Relaxed structures: In4GeS3

A uniaxial stress strained In4GeS3 along [100]. Positive strain is tensile. The atoms and the rest of the lattice relaxed, so that the only stress is the imposed one.

In4GeS3 (I4/mmm), relaxed in HSE06:
{"group": "I4/mmm", "cell": {"a": 5.629, "c": 11.158}, "sites": [["Ge", "2a", 0, 0, 0], ["In", "4c", 0, 0.5, 0], ["In", "4e", 0, 0, 0.2485], ["S", "2b", 0, 0, 0.5], ["S", "4d", 0, 0.5, 0.25]]}

In4GeS3 (I4/mmm), relaxed in HSE12:
{"group": "I4/mmm", "cell": {"a": 5.617, "c": 11.136}, "sites": [["Ge", "2a", 0, 0, 0], ["In", "4c", 0, 0.5, 0], ["In", "4e", 0, 0, 0.2483], ["S", "2b", 0, 0, 0.5], ["S", "4d", 0, 0.5, 0.25]]}

In4GeS3 (I4/mmm), -1% uniaxial strain along [100], relaxed in r2SCAN:
{"group": "Immm", "cell": {"a": 5.564, "b": 5.642, "c": 11.232}, "sites": [["Ge", "2a", 0, 0, 0], ["In", "2b", 0, 0.5, 0.5], ["In", "2d", 0, 0.5, 0], ["In", "4i", 0, 0, 0.2471], ["S", "2c", 0, 0, 0.5], ["S", "4j", 0, 0.5, 0.2496]]}

In4GeS3 (I4/mmm), -1% uniaxial strain along [100], relaxed in PBEsol:
{"group": "Immm", "cell": {"a": 5.523, "b": 5.597, "c": 11.144}, "sites": [["Ge", "2a", 0, 0, 0], ["In", "2b", 0, 0.5, 0.5], ["In", "2d", 0, 0.5, 0], ["In", "4i", 0, 0, 0.2485], ["S", "2c", 0, 0, 0.5], ["S", "4j", 0, 0.5, 0.2497]]}

In4GeS3 (I4/mmm), -1% uniaxial strain along [100], relaxed in HSE06:
{"group": "Immm", "cell": {"a": 5.573, "b": 5.646, "c": 11.185}, "sites": [["Ge", "2a", 0, 0, 0], ["In", "2b", 0, 0.5, 0.5], ["In", "2d", 0, 0.5, 0], ["In", "4i", 0, 0, 0.2481], ["S", "2c", 0, 0, 0.5], ["S", "4j", 0, 0.5, 0.2495]]}

In4GeS3 (I4/mmm), -1% uniaxial strain along [100], relaxed in HSE12:
{"group": "Immm", "cell": {"a": 5.561, "b": 5.634, "c": 11.163}, "sites": [["Ge", "2a", 0, 0, 0], ["In", "2b", 0, 0.5, 0.5], ["In", "2d", 0, 0.5, 0], ["In", "4i", 0, 0, 0.2479], ["S", "2c", 0, 0, 0.5], ["S", "4j", 0, 0.5, 0.2495]]}

In4GeS3 (I4/mmm), +1% uniaxial strain along [100], relaxed in r2SCAN:
{"group": "Immm", "cell": {"a": 5.6, "b": 5.677, "c": 11.184}, "sites": [["Ge", "2a", 0, 0, 0], ["In", "2b", 0, 0.5, 0.5], ["In", "2d", 0, 0.5, 0], ["In", "4i", 0, 0, 0.2478], ["S", "2c", 0, 0, 0.5], ["S", "4j", 0, 0.5, 0.2496]]}

In4GeS3 (I4/mmm), +1% uniaxial strain along [100], relaxed in PBEsol:
{"group": "Immm", "cell": {"a": 5.562, "b": 5.635, "c": 11.097}, "sites": [["Ge", "2a", 0, 0, 0], ["In", "2b", 0, 0.5, 0.5], ["In", "2d", 0, 0.5, 0], ["In", "4i", 0, 0, 0.2491], ["S", "2c", 0, 0, 0.5], ["S", "4j", 0, 0.5, 0.2496]]}

In4GeS3 (I4/mmm), +1% uniaxial strain along [100], relaxed in HSE06:
{"group": "Immm", "cell": {"a": 5.613, "b": 5.685, "c": 11.136}, "sites": [["Ge", "2a", 0, 0, 0], ["In", "2b", 0, 0.5, 0.5], ["In", "2d", 0, 0.5, 0], ["In", "4i", 0, 0, 0.2488], ["S", "2c", 0, 0, 0.5], ["S", "4j", 0, 0.5, 0.2495]]}

In4GeS3 (I4/mmm), +1% uniaxial strain along [100], relaxed in HSE12:
{"group": "Immm", "cell": {"a": 5.599, "b": 5.674, "c": 11.113}, "sites": [["Ge", "2a", 0, 0, 0], ["In", "2b", 0, 0.5, 0.5], ["In", "2d", 0, 0.5, 0], ["In", "4i", 0, 0, 0.2487], ["S", "2c", 0, 0, 0.5], ["S", "4j", 0, 0.5, 0.2495]]}

In4GeS3 (I4/mmm), +2% uniaxial strain along [100], relaxed in r2SCAN:
{"group": "Immm", "cell": {"a": 5.584, "b": 5.733, "c": 11.161}, "sites": [["Ge", "2a", 0, 0, 0], ["In", "2b", 0, 0.5, 0.5], ["In", "2d", 0, 0.5, 0], ["In", "4i", 0, 0, 0.2482], ["S", "2c", 0, 0, 0.5], ["S", "4j", 0, 0.5, 0.2492]]}

In4GeS3 (I4/mmm), +2% uniaxial strain along [100], relaxed in PBEsol:
{"group": "Immm", "cell": {"a": 5.549, "b": 5.691, "c": 11.072}, "sites": [["Ge", "2a", 0, 0, 0], ["In", "2b", 0, 0.5, 0.5], ["In", "2d", 0, 0.5, 0], ["In", "4i", 0, 0, 0.2494], ["S", "2c", 0, 0, 0.5], ["S", "4j", 0, 0.5, 0.2493]]}

In4GeS3 (I4/mmm), +2% uniaxial strain along [100], relaxed in HSE06:
{"group": "Immm", "cell": {"a": 5.593, "b": 5.742, "c": 11.118}, "sites": [["Ge", "2a", 0, 0, 0], ["In", "2b", 0, 0.5, 0.5], ["In", "2d", 0, 0.5, 0], ["In", "4i", 0, 0, 0.2491], ["S", "2c", 0, 0, 0.5], ["S", "4j", 0, 0.5, 0.249]]}

In4GeS3 (I4/mmm), +2% uniaxial strain along [100], relaxed in HSE12:
{"group": "Immm", "cell": {"a": 5.579, "b": 5.73, "c": 11.095}, "sites": [["Ge", "2a", 0, 0, 0], ["In", "2b", 0, 0.5, 0.5], ["In", "2d", 0, 0.5, 0], ["In", "4i", 0, 0, 0.2489], ["S", "2c", 0, 0, 0.5], ["S", "4j", 0, 0.5, 0.2489]]}

In4GeS3 (I4/mmm), +2% uniaxial strain along [100], other dimensions held, relaxed in r2SCAN:
{"group": "Immm", "cell": {"a": 5.62, "b": 5.733, "c": 11.207}, "sites": [["Ge", "2a", 0, 0, 0], ["In", "2b", 0, 0.5, 0.5], ["In", "2d", 0, 0.5, 0], ["In", "4i", 0, 0, 0.2481], ["S", "2c", 0, 0, 0.5], ["S", "4j", 0, 0.5, 0.2494]]}

In4GeS3 (I4/mmm), +2% uniaxial strain along [100], other dimensions held, relaxed in PBEsol:
{"group": "Immm", "cell": {"a": 5.579, "b": 5.691, "c": 11.121}, "sites": [["Ge", "2a", 0, 0, 0], ["In", "2b", 0, 0.5, 0.5], ["In", "2d", 0, 0.5, 0], ["In", "4i", 0, 0, 0.2494], ["S", "2c", 0, 0, 0.5], ["S", "4j", 0, 0.5, 0.2494]]}

In4GeS3 (I4/mmm), +2% uniaxial strain along [100], other dimensions held, relaxed in HSE06:
{"group": "Immm", "cell": {"a": 5.629, "b": 5.742, "c": 11.157}, "sites": [["Ge", "2a", 0, 0, 0], ["In", "2b", 0, 0.5, 0.5], ["In", "2d", 0, 0.5, 0], ["In", "4i", 0, 0, 0.2491], ["S", "2c", 0, 0, 0.5], ["S", "4j", 0, 0.5, 0.2492]]}

In4GeS3 (I4/mmm), +2% uniaxial strain along [100], other dimensions held, relaxed in HSE12:
{"group": "Immm", "cell": {"a": 5.617, "b": 5.73, "c": 11.134}, "sites": [["Ge", "2a", 0, 0, 0], ["In", "2b", 0, 0.5, 0.5], ["In", "2d", 0, 0.5, 0], ["In", "4i", 0, 0, 0.2489], ["S", "2c", 0, 0, 0.5], ["S", "4j", 0, 0.5, 0.2492]]}
